Relaxed structures: BaLaTe2

In BaLaTe2, one Ba atom in 7 was replaced by Ca, Sr or Eu. All runs used one cell of 28 atoms, in which the atoms and the lattice relaxed.

BaLaTe2 (R3m), relaxed in PBEsol:
{"group": "R3m", "cell": {"a": 4.538, "c": 24.652}, "sites": [["Ba", "3a", 0, 0, 0.0003], ["La", "3a", 0, 0, 0.1726], ["Te", "3a", 0, 0, 0.5805], ["Te", "3a", 0, 0, 0.7609]]}

Ca substituting for Ba in BaLaTe2 (R3m), 1 in 7, relaxed in PBEsol:
{"group": "R3", "cell": {"a": 11.948, "c": 24.506}, "sites": [["Ba", "9b", 0.049, 0.2393, 0.6662], ["Ba", "9b", 0.141, 0.7129, 0.9998], ["Ca", "3a", 0, 0, 0.0003], ["La", "3a", 0, 0, 0.8284], ["La", "9b", 0.0438, 0.2408, 0.4934], ["La", "9b", 0.1427, 0.7163, 0.8277], ["Te", "3a", 0, 0, 0.2393], ["Te", "3a", 0, 0, 0.4202], ["Te", "9b", 0.0467, 0.2283, 0.0831], ["Te", "9b", 0.047, 0.2321, 0.9089], ["Te", "9b", 0.1425, 0.7121, 0.2384], ["Te", "9b", 0.1446, 0.7155, 0.4196]]}

Sr substituting for Ba in BaLaTe2 (R3m), 1 in 7, relaxed in PBEsol:
{"group": "R3", "cell": {"a": 11.978, "c": 24.57}, "sites": [["Ba", "9b", 0.0482, 0.2385, 0.6663], ["Ba", "9b", 0.142, 0.7133, 0.9998], ["La", "3a", 0, 0, 0.8278], ["La", "9b", 0.0457, 0.2394, 0.4937], ["La", "9b", 0.1426, 0.7153, 0.8275], ["Sr", "3a", 0, 0, 0.9997], ["Te", "3a", 0, 0, 0.2391], ["Te", "3a", 0, 0, 0.4199], ["Te", "9b", 0.0472, 0.2331, 0.0845], ["Te", "9b", 0.0472, 0.2349, 0.9075], ["Te", "9b", 0.1427, 0.7131, 0.2387], ["Te", "9b", 0.1438, 0.715, 0.4195]]}

Eu substituting for Ba in BaLaTe2 (R3m), 1 in 7, spin-polarized, relaxed in PBEsol:
{"group": "R3", "cell": {"a": 11.958, "c": 24.521}, "sites": [["Ba", "9b", 0.0467, 0.8076, 0.6669], ["Ba", "9b", 0.143, 0.4269, 0.0006], ["Eu", "3a", 0, 0, 0.9992], ["La", "3a", 0, 0, 0.1717], ["La", "9b", 0.0494, 0.8098, 0.8392], ["La", "9b", 0.1366, 0.426, 0.1732], ["Te", "3a", 0, 0, 0.5799], ["Te", "3a", 0, 0, 0.7607], ["Te", "9b", 0.0456, 0.8091, 0.4283], ["Te", "9b", 0.0489, 0.8112, 0.2471], ["Te", "9b", 0.1479, 0.4342, 0.7582], ["Te", "9b", 0.1498, 0.4361, 0.5829]]}
